Computed properties of YRhCuZn (F-43m)

This crystal was derived from YRhPdZn (F-43m) by replacing Pd by Cu.

Method
Structure relaxed by r2SCAN in our DFT code. Relaxed separately: the hybrid HSE06 (our DFT code), PBEsol (our DFT code) and the machine-learned potential SevenNet-0.

Computing times, on virtual CPUs of a shared AMD EPYC server
Method | k-points | One run
r2SCAN (our DFT code) | 10×10×10 | 29 s on 1 CPU
r2SCAN (VASP) | 10×10×10 | not given
PBEsol (our DFT code) | 10×10×10 | 19 s on 1 CPU
OFR2 (VASP) | 10×10×10 | not given
r2SCAN+D3(BJ) (our DFT code) | 10×10×10 | 16 s on 1 CPU
HSE06 (our DFT code) | 8×8×8 | 37 s on 4 CPUs
SevenNet-0 | n/a | under 1 s on 1 CPU
One run is the wall time to compute the 4-atom cell from scratch, at fixed geometry with those k-points, plus any analysis of its bands, orbitals and charges, which differs between methods.

A machine-learned potential finds that this structure, once disturbed, distorts and gains at least 85 meV per atom. The Fermi velocity is from interpolated bands, which at times puts it 10 to 20% too low. HSE06 tends to make a metal's bands too wide and its moments too large, so a GGA is often nearer to measurement. The density of states is a broadened average over interpolated bands, and can be 20% or more from the value at the Fermi level itself.

Properties
Property | r2SCAN | HSE06 | PBEsol | SevenNet-0
Formation energy (eV/atom) | −0.374 | −0.464 | −0.335 | −0.458
Volume per atom (Å³) | 16.63 | 16.96 | 16.26 | 16.92
Bulk modulus (GPa) | n/a | 104 | 117 | 100
Density of states at E_F (states/eV per atom) | 0.55 | 0.46 | 0.57 | n/a
Shear modulus (GPa) | n/a | 4 | 4 | 10
Debye temperature from elasticity (K) | n/a | 97 | 99 | 148
Highest phonon at Γ (cm⁻¹) | n/a | 190 | 197 | 173
Mean Fermi velocity (10⁵ m/s) | 5.8 | 6.6 | 5.6 | n/a

It has no band gap in r2SCAN. It has none in HSE06 either.

Stability
At 0 K, PBEsol finds no imaginary vibration at the zone centre, though SevenNet-0 finds it unstable, with imaginary vibration in a supercell of 32 atoms (down to 29i cm⁻¹).

Structure
The crystal is cubic (F-43m). Its primitive cell in POSCAR format:
YRhCuZn
1.0
0 3.2162 3.2162
3.2162 0 3.2162
3.2162 3.2162 0
Zn Y Rh Cu
1 1 1 1
Direct
0.5 0.5 0.5
0 0 0
0.75 0.75 0.75
0.25 0.25 0.25